Relaxed structures: InSb

A uniaxial stress strained InSb along [0001]. Positive strain is tensile. The atoms and the rest of the lattice relaxed, so that the only stress is the imposed one.

InSb (P63mc), relaxed in MS-PBEl (VASP):
{"group": "P6_3mc", "cell": {"a": 4.632, "c": 7.652}, "sites": [["In", "2b", "1/3", "2/3", 0.0003], ["Sb", "2b", "1/3", "2/3", 0.3734]]}

InSb (P63mc), relaxed in SCAN (VASP):
{"group": "P6_3mc", "cell": {"a": 4.598, "c": 7.578}, "sites": [["In", "2b", "1/3", "2/3", 0.0001], ["Sb", "2b", "1/3", "2/3", 0.3736]]}

InSb (P63mc), relaxed in HSE12s (VASP):
{"group": "P6_3mc", "cell": {"a": 4.611, "c": 7.577}, "sites": [["In", "2b", "1/3", "2/3", 0.9996], ["Sb", "2b", "1/3", "2/3", 0.3741]]}

InSb (P63mc), -2.4% uniaxial strain along [0001], relaxed in r2SCAN (VASP):
{"group": "P6_3mc", "cell": {"a": 4.648, "c": 7.428}, "sites": [["In", "2b", "1/3", "2/3", 0.9974], ["Sb", "2b", "1/3", "2/3", 0.3763]]}

InSb (P63mc), -2.4% uniaxial strain along [0001], relaxed in PBEsol (VASP):
{"group": "P6_3mc", "cell": {"a": 4.627, "c": 7.387}, "sites": [["In", "2b", "1/3", "2/3", 0.997], ["Sb", "2b", "1/3", "2/3", 0.3766]]}

InSb (P63mc), -2.4% uniaxial strain along [0001], relaxed in LDA (GPAW):
{"group": "P6_3mc", "cell": {"a": 4.558, "c": 7.279}, "sites": [["In", "2b", "1/3", "2/3", 0.997], ["Sb", "2b", "1/3", "2/3", 0.3767]]}

InSb (P63mc), -2.4% uniaxial strain along [0001], relaxed in MS-PBEl (VASP):
{"group": "P6_3mc", "cell": {"a": 4.661, "c": 7.469}, "sites": [["In", "2b", "1/3", "2/3", 0.9972], ["Sb", "2b", "1/3", "2/3", 0.3765]]}

InSb (P63mc), -2.4% uniaxial strain along [0001], relaxed in SCAN (VASP):
{"group": "P6_3mc", "cell": {"a": 4.621, "c": 7.396}, "sites": [["In", "2b", "1/3", "2/3", 0.9974], ["Sb", "2b", "1/3", "2/3", 0.3763]]}

InSb (P63mc), -2.4% uniaxial strain along [0001], relaxed in HSE06 (VASP):
{"group": "P6_3mc", "cell": {"a": 4.642, "c": 7.407}, "sites": [["In", "2b", "1/3", "2/3", 0.9972], ["Sb", "2b", "1/3", "2/3", 0.3765]]}

InSb (P63mc), -2.4% uniaxial strain along [0001], relaxed in HSE12s (VASP):
{"group": "P6_3mc", "cell": {"a": 4.634, "c": 7.396}, "sites": [["In", "2b", "1/3", "2/3", 0.9971], ["Sb", "2b", "1/3", "2/3", 0.3766]]}

InSb (P63mc), -1.2% uniaxial strain along [0001], relaxed in r2SCAN (VASP):
{"group": "P6_3mc", "cell": {"a": 4.636, "c": 7.519}, "sites": [["In", "2b", "1/3", "2/3", 0.9987], ["Sb", "2b", "1/3", "2/3", 0.375]]}

InSb (P63mc), -1.2% uniaxial strain along [0001], relaxed in PBEsol (VASP):
{"group": "P6_3mc", "cell": {"a": 4.612, "c": 7.477}, "sites": [["In", "2b", "1/3", "2/3", 0.9986], ["Sb", "2b", "1/3", "2/3", 0.3751]]}

InSb (P63mc), -1.2% uniaxial strain along [0001], relaxed in LDA (GPAW):
{"group": "P6_3mc", "cell": {"a": 4.543, "c": 7.369}, "sites": [["In", "2b", "1/3", "2/3", 0.9987], ["Sb", "2b", "1/3", "2/3", 0.375]]}

InSb (P63mc), -1.2% uniaxial strain along [0001], relaxed in MS-PBEl (VASP):
{"group": "P6_3mc", "cell": {"a": 4.646, "c": 7.561}, "sites": [["In", "2b", "1/3", "2/3", 0.9988], ["Sb", "2b", "1/3", "2/3", 0.3749]]}

InSb (P63mc), -1.2% uniaxial strain along [0001], relaxed in SCAN (VASP):
{"group": "P6_3mc", "cell": {"a": 4.609, "c": 7.487}, "sites": [["In", "2b", "1/3", "2/3", 0.9991], ["Sb", "2b", "1/3", "2/3", 0.3746]]}

InSb (P63mc), -1.2% uniaxial strain along [0001], relaxed in HSE06 (VASP):
{"group": "P6_3mc", "cell": {"a": 4.629, "c": 7.498}, "sites": [["In", "2b", "1/3", "2/3", 0.9985], ["Sb", "2b", "1/3", "2/3", 0.3752]]}

InSb (P63mc), -1.2% uniaxial strain along [0001], relaxed in HSE12s (VASP):
{"group": "P6_3mc", "cell": {"a": 4.622, "c": 7.487}, "sites": [["In", "2b", "1/3", "2/3", 0.9985], ["Sb", "2b", "1/3", "2/3", 0.3752]]}

InSb (P63mc), +1.2% uniaxial strain along [0001], relaxed in r2SCAN (VASP):
{"group": "P6_3mc", "cell": {"a": 4.615, "c": 7.702}, "sites": [["In", "2b", "1/3", "2/3", 0.0009], ["Sb", "2b", "1/3", "2/3", 0.3728]]}

InSb (P63mc), +1.2% uniaxial strain along [0001], relaxed in PBEsol (VASP):
{"group": "P6_3mc", "cell": {"a": 4.588, "c": 7.659}, "sites": [["In", "2b", "1/3", "2/3", 0.001], ["Sb", "2b", "1/3", "2/3", 0.3727]]}

InSb (P63mc), +1.2% uniaxial strain along [0001], relaxed in LDA (GPAW):
{"group": "P6_3mc", "cell": {"a": 4.518, "c": 7.548}, "sites": [["In", "2b", "1/3", "2/3", 0.0011], ["Sb", "2b", "1/3", "2/3", 0.3726]]}

InSb (P63mc), +1.2% uniaxial strain along [0001], relaxed in MS-PBEl (VASP):
{"group": "P6_3mc", "cell": {"a": 4.622, "c": 7.744}, "sites": [["In", "2b", "1/3", "2/3", 0.0014], ["Sb", "2b", "1/3", "2/3", 0.3723]]}

InSb (P63mc), +1.2% uniaxial strain along [0001], relaxed in SCAN (VASP):
{"group": "P6_3mc", "cell": {"a": 4.588, "c": 7.669}, "sites": [["In", "2b", "1/3", "2/3", 0.001], ["Sb", "2b", "1/3", "2/3", 0.3727]]}

InSb (P63mc), +1.2% uniaxial strain along [0001], relaxed in HSE06 (VASP) (doubtful: the k-mesh, or the interpolation on it, may be too coarse):
{"group": "P6_3mc", "cell": {"a": 4.603, "c": 7.68}, "sites": [["In", "2b", "1/3", "2/3", 0.0006], ["Sb", "2b", "1/3", "2/3", 0.3731]]}

InSb (P63mc), +1.2% uniaxial strain along [0001], relaxed in HSE12s (VASP):
{"group": "P6_3mc", "cell": {"a": 4.599, "c": 7.669}, "sites": [["In", "2b", "1/3", "2/3", 0.0007], ["Sb", "2b", "1/3", "2/3", 0.373]]}

InSb (P63mc), +2.4% uniaxial strain along [0001], relaxed in r2SCAN (VASP):
{"group": "P6_3mc", "cell": {"a": 4.605, "c": 7.793}, "sites": [["In", "2b", "1/3", "2/3", 0.0019], ["Sb", "2b", "1/3", "2/3", 0.3718]]}

InSb (P63mc), +2.4% uniaxial strain along [0001], relaxed in PBEsol (VASP):
{"group": "P6_3mc", "cell": {"a": 4.577, "c": 7.75}, "sites": [["In", "2b", "1/3", "2/3", 0.002], ["Sb", "2b", "1/3", "2/3", 0.3717]]}

InSb (P63mc), +2.4% uniaxial strain along [0001], relaxed in LDA (GPAW):
{"group": "P6_3mc", "cell": {"a": 4.507, "c": 7.637}, "sites": [["In", "2b", "1/3", "2/3", 0.0021], ["Sb", "2b", "1/3", "2/3", 0.3716]]}

InSb (P63mc), +2.4% uniaxial strain along [0001], relaxed in MS-PBEl (VASP):
{"group": "P6_3mc", "cell": {"a": 4.611, "c": 7.836}, "sites": [["In", "2b", "1/3", "2/3", 0.0023], ["Sb", "2b", "1/3", "2/3", 0.3714]]}

InSb (P63mc), +2.4% uniaxial strain along [0001], relaxed in SCAN (VASP):
{"group": "P6_3mc", "cell": {"a": 4.578, "c": 7.76}, "sites": [["In", "2b", "1/3", "2/3", 0.002], ["Sb", "2b", "1/3", "2/3", 0.3717]]}

InSb (P63mc), +2.4% uniaxial strain along [0001], relaxed in HSE06 (VASP) (doubtful: the k-mesh, or the interpolation on it, may be too coarse):
{"group": "P6_3mc", "cell": {"a": 4.589, "c": 7.772}, "sites": [["In", "2b", "1/3", "2/3", 0.0012], ["Sb", "2b", "1/3", "2/3", 0.3725]]}

InSb (P63mc), +2.4% uniaxial strain along [0001], relaxed in HSE12s (VASP) (doubtful: the k-mesh, or the interpolation on it, may be too coarse):
{"group": "P6_3mc", "cell": {"a": 4.583, "c": 7.76}, "sites": [["In", "2b", "1/3", "2/3", 0.0013], ["Sb", "2b", "1/3", "2/3", 0.3724]]}

InSb (P63mc), +2.4% uniaxial strain along [0001], other dimensions held, relaxed in r2SCAN (VASP):
{"group": "P6_3mc", "cell": {"a": 4.624, "c": 7.793}, "sites": [["In", "2b", "1/3", "2/3", 0.0015], ["Sb", "2b", "1/3", "2/3", 0.3722]]}

InSb (P63mc), +2.4% uniaxial strain along [0001], other dimensions held, relaxed in PBEsol (VASP):
{"group": "P6_3mc", "cell": {"a": 4.6, "c": 7.75}, "sites": [["In", "2b", "1/3", "2/3", 0.0016], ["Sb", "2b", "1/3", "2/3", 0.3721]]}

InSb (P63mc), +2.4% uniaxial strain along [0001], other dimensions held, relaxed in LDA (GPAW):
{"group": "P6_3mc", "cell": {"a": 4.53, "c": 7.637}, "sites": [["In", "2b", "1/3", "2/3", 0.0017], ["Sb", "2b", "1/3", "2/3", 0.372]]}

InSb (P63mc), +2.4% uniaxial strain along [0001], other dimensions held, relaxed in MS-PBEl (VASP):
{"group": "P6_3mc", "cell": {"a": 4.633, "c": 7.836}, "sites": [["In", "2b", "1/3", "2/3", 0.0019], ["Sb", "2b", "1/3", "2/3", 0.3718]]}

InSb (P63mc), +2.4% uniaxial strain along [0001], other dimensions held, relaxed in SCAN (VASP):
{"group": "P6_3mc", "cell": {"a": 4.598, "c": 7.76}, "sites": [["In", "2b", "1/3", "2/3", 0.0016], ["Sb", "2b", "1/3", "2/3", 0.3721]]}

InSb (P63mc), +2.4% uniaxial strain along [0001], other dimensions held, relaxed in HSE06 (VASP) (doubtful: the k-mesh, or the interpolation on it, may be too coarse):
{"group": "P6_3mc", "cell": {"a": 4.617, "c": 7.772}, "sites": [["In", "2b", "1/3", "2/3", 0.0006], ["Sb", "2b", "1/3", "2/3", 0.3731]]}

InSb (P63mc), +2.4% uniaxial strain along [0001], other dimensions held, relaxed in HSE12s (VASP) (doubtful: the k-mesh, or the interpolation on it, may be too coarse):
{"group": "P6_3mc", "cell": {"a": 4.61, "c": 7.76}, "sites": [["In", "2b", "1/3", "2/3", 0.0006], ["Sb", "2b", "1/3", "2/3", 0.3731]]}
